Relaxed structures: SiSe2

Hydrostatic pressure was applied to SiSe2. The atoms and the lattice relaxed at each pressure.

SiSe2 (Ibam), at 2 GPa, relaxed in rev-vdW-DF2 (VASP) (doubtful: it relaxed to a cell whose proportions differ from the given one's by over 8%):
{"group": "Ibam", "cell": {"a": 5.773, "b": 8.872, "c": 5.819}, "sites": [["Se", "8j", 0.2328, 0.1316, 0.5], ["Si", "4a", 0, 0, 0.25]]}

SiSe2 (Ibam), at 4 GPa, relaxed in HSE06+D3 (VASP):
{"group": "Ibam", "cell": {"a": 5.592, "b": 8.916, "c": 5.709}, "sites": [["Se", "8j", 0.2339, 0.1303, 0.5], ["Si", "4a", 0, 0, 0.25]]}

SiSe2 (Ibam), at 4 GPa, relaxed in rev-vdW-DF2 (VASP):
{"group": "Ibam", "cell": {"a": 5.665, "b": 8.569, "c": 5.758}, "sites": [["Se", "8j", 0.2403, 0.1344, 0.5], ["Si", "4a", 0, 0, 0.25]]}

SiSe2 (Ibam), at 4 GPa, relaxed in r2SCAN+D3(BJ) (VASP):
{"group": "Ibam", "cell": {"a": 5.601, "b": 8.828, "c": 5.703}, "sites": [["Se", "8j", 0.2363, 0.1311, 0.5], ["Si", "4a", 0, 0, 0.25]]}

SiSe2 (Ibam), at 6 GPa, relaxed in HSE06+D3 (VASP):
{"group": "Ibam", "cell": {"a": 5.548, "b": 8.572, "c": 5.665}, "sites": [["Se", "8j", 0.2393, 0.1331, 0.5], ["Si", "4a", 0, 0, 0.25]]}

SiSe2 (Ibam), at 6 GPa, relaxed in rev-vdW-DF2 (VASP):
{"group": "Ibam", "cell": {"a": 5.589, "b": 8.357, "c": 5.707}, "sites": [["Se", "8j", 0.2458, 0.1364, 0.5], ["Si", "4a", 0, 0, 0.25]]}
